Computed properties of NbMoSi2 (P3m1)

NbMoSi2 was derived from NbMoAs2 (P3m1; itself made from MoN by substitution) by replacing As by Si.

Method
Our DFT code relaxed the cell in PBEsol, with our DFT code's soft PAW datasets, plane waves to 420 eV, Gaussian smearing of 0.1 eV. A copy was also relaxed with the hybrid HSE06 (our DFT code) and the machine-learned potential PET-OMat-S.

Computing times, on virtual CPUs of a shared AMD EPYC server
Method | k-points | One run
PBEsol (our DFT code) | 13×13×3 | 42 s on 1 CPU
r2SCAN (our DFT code) | 13×13×3 | 63 s on 1 CPU
mBEEF (VASP) | 13×13×3 | not given
HSE06 (our DFT code) | 11×11×3 | 59 s on 6 CPUs
HSE12s (our DFT code) | 11×11×3 | 63 s on 6 CPUs
PET-OMat-S | n/a | under 1 s on 1 CPU
One run is the wall time to compute the 8-atom cell from scratch, at fixed geometry with those k-points, plus any analysis of its bands, orbitals and charges, which differs between methods.

HSE06 tends to make a metal's bands too wide and its moments too large, so a GGA is often nearer to measurement. The density of states is a broadened average over interpolated bands, and can be 20% or more from the value at the Fermi level itself.

Structure
The crystal is trigonal (P3m1). Its primitive cell in POSCAR format:
NbMoSi2
1.0
3.0776 0 0
-1.5388 2.6653 0
0 0 14.8409
Si Nb Mo
4 2 2
Direct
0.3333 0.6667 0.3869
0.6667 0.3333 0.6256
0.6667 0.3333 0.8633
0.3333 0.6667 0.1241
0 0 0.2556
0 0 0.993
0 0 0.745
0 0 0.5064

Properties
Property | Method and value
Formation energy (eV/atom) | PBEsol gives −0.380, HSE06 gives −0.358, PET-OMat-S gives −0.311
Volume per atom (Å³) | PBEsol gives 15.22, HSE06 gives 15.27, PET-OMat-S gives 15.64
Bulk modulus (GPa) | PBEsol gives 190, PET-OMat-S gives 169
Density of states at E_F (states/eV per atom) | PBEsol gives 0.51, HSE06 gives 0.36
Shear modulus (GPa) | PBEsol gives 48, PET-OMat-S gives 43
Highest phonon at Γ (cm⁻¹) | PBEsol gives 444, PET-OMat-S gives 436

It has no band gap in PBEsol, and the states at the Fermi level are mainly Nb d and Mo d. It has none in HSE06 or HSE12s either.

Stability
At 0 K, PBEsol finds an imaginary vibration in a supercell of 400 atoms, which may only come from too few k-points.